Orthorhombic EuMnSi from first principles

The starting structure is that of BaNiGe (Pnma), with Ba replaced by Eu, Ge replaced by Si, and Ni replaced by Mn.

Method
VASP relaxed the atoms and the lattice in PBE+U, with PBE PAW potentials (Si, Mn_pv, Eu), a 520 eV cutoff, Gaussian smearing of 0.1 eV, U = 6 eV on Eu f and 5×7×3 k-points along the computed cell's own vectors. The spins are collinear and spin–orbit coupling is left out, so no moment has an orbital part. An atom's moment is the part within a sphere round it, so the atoms' moments needn't add up to the cell's. In a test, such moments on V to Ni lay typically 0.2 to 0.4 μB from measured ordered moments. In a test, a search of spin orders like the one below ended with antiparallel spins for three in four known antiferromagnets, and with parallel ones for seven in eight ferromagnets.

Computing times, on virtual CPUs of a shared Intel Xeon server
Method | k-points | Work | Runs | Total CPU time
PBE+U (VASP) | 5×7×3 | 1 cell of 12 atoms, relaxed | 8 | 18 h
A total includes any relaxation, mostly from another method's geometry, and further runs for band edges, spin states, other properties or references, whose cells and meshes can differ.

The PBE+U formation energy is against the pure elements, each relaxed by the same method, and has no fitted corrections. In a test on known compounds, such values lay typically 0.05 eV per atom from measured enthalpies, and over 0.18 in one case of ten. It doesn't show whether the crystal is stable against other compounds.

Structure
The crystal is orthorhombic (Pnma). Its 12-atom cell in JSON:
{"lattice_angstrom": [[5.666, 0.0, 0.0], [0.0, 4.1282, 0.0], [0.0, 0.0, 11.7616]], "species": ["Si", "Si", "Si", "Si", "Mn", "Mn", "Mn", "Mn", "Eu", "Eu", "Eu", "Eu"], "fractional": [[0.3675, 0.25, 0.631], [0.1325, 0.75, 0.131], [0.8675, 0.25, 0.869], [0.6325, 0.75, 0.369], [0.1174, 0.25, 0.0362], [0.3826, 0.75, 0.5362], [0.6174, 0.25, 0.4638], [0.8826, 0.75, 0.9638], [0.1227, 0.25, 0.3504], [0.3773, 0.75, 0.8504], [0.6227, 0.25, 0.1496], [0.8773, 0.75, 0.6496]]}

Spin moments in μB, in the same order of atoms:
PBE+U: 0.04 0.04 0.04 0.04 −2.71 −2.71 −2.71 −2.71 6.72 6.72 6.72 6.72

Results
Property | Method and value
Net spin moment of the 12-atom cell | PBE+U gives 17.10 μB
Formation energy | PBE+U gives −0.140 eV/atom
Volume | PBE+U gives 22.93 Å³ per atom

In PBE+U the state given has antiparallel spins that don't cancel, and no gap or one of under 0.1 eV. Its spins started with sizes of 4 μB on Mn and 7 μB on Eu. The crystal was first relaxed from a start with the spin of Eu opposed to those of the 3d metals, and two other patterns of signs were then tried at that geometry. The first state is the one given. The nearest other had parallel spins, with a net moment of 39.40 μB for this cell, and lay 18 meV per atom of Eu or Mn above it. An order that wasn't tried may lie lower. The relaxation kept the symmetry of the atoms and their starting spins. Any distortions of under 0.02 Å were then averaged out.